Magnetic moments of Eu4Pd8Cu4C (P4/mmm)

The starting structure is that of Eu4Pd12B (P4/mmm), with B replaced by C, and the Pd on one of its sites replaced by Cu.

VASP relaxed the atoms and the lattice in PBE+U, with PBE PAW potentials (C, Cu, Pd, Eu), a 520 eV cutoff, Gaussian smearing of 0.1 eV, U = 6 eV on Eu f and 6×6×2 k-points along the computed cell's own vectors. The spins are collinear and spin–orbit coupling is left out, so no moment has an orbital part. An atom's moment is the part within a sphere round it, so the atoms' moments needn't add up to the cell's.

Computing times, on virtual CPUs of a shared server
Method | k-points | Work | Runs | Total CPU time
PBE+U (VASP) | 6×6×2 | 1 cell of 17 atoms, relaxed | 5 | 48 h
A total includes any relaxation, mostly from another method's geometry, and further runs for band edges, spin states, other properties or references, whose cells and meshes can differ.

The PBE+U formation energy is against the pure elements, each relaxed by the same method, and has no fitted corrections. In a test on known compounds, such values lay typically 0.05 eV per atom from measured enthalpies, and over 0.18 in one case of ten. It doesn't show whether the crystal is stable against other compounds.

Property | Method and value
Net spin moment of the 17-atom cell | PBE+U gives 28.03 μB
Formation energy | PBE+U gives −0.175 eV/atom
Volume | PBE+U gives 17.72 Å³ per atom

In PBE+U the state given has parallel spins, and no gap or one of under 0.1 eV. Its spins started with sizes of 7 μB on Eu. The crystal was relaxed from a start with parallel spins. No other order was tried, so the true one is left open. The relaxation kept the symmetry of the atoms and their starting spins. Any distortions of under 0.02 Å were then averaged out.

The crystal is tetragonal, P4/mmm (No. 123), with a = 4.306 Å, c = 16.247 Å. These and the sites are of the conventional cell, and the computed one has 17 atoms.

Element | Site | Position | Spin moment in PBE+U (μB)
C | 1c | 1/2, 1/2, 0 | −0.02
Cu | 4i | 0, 1/2, 0.2529 | 0.00
Pd | 2f | 0, 1/2, 0 | −0.03
Pd | 2e | 0, 1/2, 1/2 | −0.04
Pd | 2h | 1/2, 1/2, 0.1357 | −0.02
Pd | 2h | 1/2, 1/2, 0.3559 | −0.01
Eu | 2g | 0, 0, 0.1296 | 6.72
Eu | 2g | 0, 0, 0.3803 | 6.70